Crystal record: Na3AuI2 (I4/mmm)

This crystal was derived from Rb3AuI2 (I4/mmm) by replacing Rb by Na.

We optimised the atoms and lattice with plane-wave r2SCAN in our DFT code, keeping the symmetry. For comparison we relaxed it with the hybrid HSE06 (our DFT code) and PBEsol (VASP).

Computing times, on virtual CPUs of a shared AMD EPYC server
Method | k-points | One run
r2SCAN (our DFT code) | 6×6×6 | 36 s on 1 CPU
PBEsol (VASP) | 6×6×6 | not given
r2SCAN+D3(BJ) (our DFT code) | 6×6×6 | 24 s on 1 CPU
HSE06 (our DFT code) | 4×4×4 | 36 s on 2 CPUs
HISS+SOC (our DFT code) | 4×4×4 | 1.9 min on 6 CPUs
One run is the wall time to compute the 6-atom cell from scratch, at fixed geometry with those k-points, plus any analysis of its bands, orbitals and charges, which differs between methods. Semilocal runs correct the energies, forces and stresses of HSE06 (our DFT code) and HISS+SOC (our DFT code) for a coarse k-mesh, and a single run's time leaves them out.

Spin-orbit coupling is left out of the properties listed below, though the crystal holds I. The formation energy's elemental references include the I2 molecule. The HSE06 k-mesh is coarse, which can put its gap about 0.05 eV off.

The crystal is tetragonal (I4/mmm). Its primitive cell in JSON:
{"lattice_angstrom": [[0.0, -4.4659, 0.0], [-4.4659, 0.0, 0.0], [2.2329, -2.2329, -9.476]], "species": ["Na", "Na", "Na", "I", "I", "Au"], "fractional": [[0.0, 0.0, 0.0], [0.3392, 0.6608, 0.3216], [0.6608, 0.3392, 0.6784], [0.1652, 0.8348, 0.6696], [0.8348, 0.1652, 0.3304], [0.5, 0.5, 0.0]]}

At 0 K, r2SCAN finds a vibration that is very soft or unstable, though HSE06 finds no imaginary vibration at the zone centre.

Property | Method and value
Band gap (eV) | r2SCAN gives 2.91, HSE06 gives 2.91, PBEsol gives 2.53
Formation energy (eV/atom) | r2SCAN gives −1.089, HSE06 gives −0.989, PBEsol gives −0.904
Volume per atom (Å³) | r2SCAN gives 31.50, HSE06 gives 32.36, PBEsol gives 30.69
Bulk modulus (GPa) | HSE06 gives 16, PBEsol gives 18

In r2SCAN the gap is indirect; the valence edge is mainly Au s; the conduction edge is mainly Na s. Local-orbital rev-vdW-DF2 in the program CP2K has no result, as its relaxation didn't settle in 14 steps. r2SCAN-L in the program VASP has no result, as its relaxation didn't settle in 14 steps.